Computed properties of Fe3Ni3Se4 (Cm)

This crystal was derived from Fe3Cu3Se4 (Cm; itself made from Cu3Se2 by substitution) by replacing Cu by Ni.

We optimised the atoms and lattice with plane-wave PBEsol in GPAW, keeping the symmetry. For comparison we relaxed it with the machine-learned potential PET-OMat-S.

Computing times, on virtual CPUs of a shared server
Method | k-points | One run
PBEsol (GPAW) | 5×5×8 | 6.1 min on 8 CPUs
PET-OMat-S | n/a | under 1 s on 1 CPU
One run is the wall time to compute the 10-atom cell from scratch, at fixed geometry with those k-points, plus any analysis of its bands, orbitals and charges, which differs between methods.

The density of states is a broadened average over interpolated bands, and can be 20% or more from the value at the Fermi level itself. The spins were started parallel, and another order may lie lower.

The crystal is monoclinic, Cm (No. 8), with a = 8.572 Å, b = 8.302 Å, c = 4.415 Å, β = 90.4°. Its sites are Fe 4b (0.001, 0.141, 0.221), 2a (0.649, 0, 0.772); Ni 4b (0.248, 0.251, 0.004), 2a (0.357, 0, 0.775); Se 4b (0.496, 0.242, 0.725), 2a (0.755, 0, 0.277), 2a (0.248, 0, 0.276).

Property | PBEsol | PET-OMat-S
Formation energy (eV/atom) | −0.073 | −0.063
Spin moment per atom (μB) | 0.89 | n/a
Volume per atom (Å³) | 15.71 | 16.61
Bulk modulus (GPa) | n/a | 81
Density of states at E_F (states/eV per atom) | 0.93 | n/a

It has no band gap in PBEsol, and the states at the Fermi level are mainly Fe d and Ni d. Local-orbital PBE in the program CP2K has no result, as it didn't converge within the allowed steps.

At 0 K, PET-OMat-S finds no imaginary vibration in a supercell of 80 atoms.